Cu4Al3 (Immm)

This crystal was derived from Ag4Al3 (Immm) by replacing Ag by Cu.

Method
PBEsol: plane-wave DFT (our DFT code), gave the structure
SevenNet-l3i5: machine-learned potential, relaxed for itself

Computing times, on virtual CPUs of a shared AMD EPYC server
Method | k-points | One run
PBEsol (our DFT code) | 11×11×11 | 71 s on 1 CPU
r2SCAN (our DFT code) | 11×11×11 | 71 s on 1 CPU
HSE06 (our DFT code) | 9×9×9 | 51 s on 8 CPUs
SevenNet-l3i5 | n/a | under 1 s on 1 CPU
One run is the wall time to compute the 7-atom cell from scratch, at fixed geometry with those k-points, plus any analysis of its bands, orbitals and charges, which differs between methods.

PBEsol: This metal's shear constants change too much with the k-mesh or smearing to give. The density of states is a broadened average over interpolated bands, and can be 20% or more from the value at the Fermi level itself.

Structure
Orthorhombic, Immm (No. 71), with a = 2.974 Å, b = 3.247 Å, c = 18.501 Å
Al 2a (0, 0, 0), 4i (0, 0, 0.2935)
Cu 4i (0, 0, 0.1424), 4i (0, 0, 0.4295)

Properties
Property | Method and value
Formation energy (eV/atom) | PBEsol gives −0.178, SevenNet-l3i5 gives −0.220
Volume per atom (Å³) | PBEsol gives 12.76, SevenNet-l3i5 gives 13.02
Bulk modulus (GPa) | SevenNet-l3i5 gives 116
Density of states at E_F (states/eV per atom) | PBEsol gives 0.18
Highest phonon at Γ (cm⁻¹) | PBEsol gives 356, SevenNet-l3i5 gives 336

It has no band gap in PBEsol. SOGGA11 in the program VASP has no result, as it relaxes the crystal to another structure. The force field EAM has no result, as it relaxes the crystal to another structure.

Stability
At 0 K, SevenNet-l3i5 finds no imaginary vibration in a supercell of 56 atoms. The hybrid HSE06 in our DFT code relaxes the crystal into a higher symmetry, or very nearly so.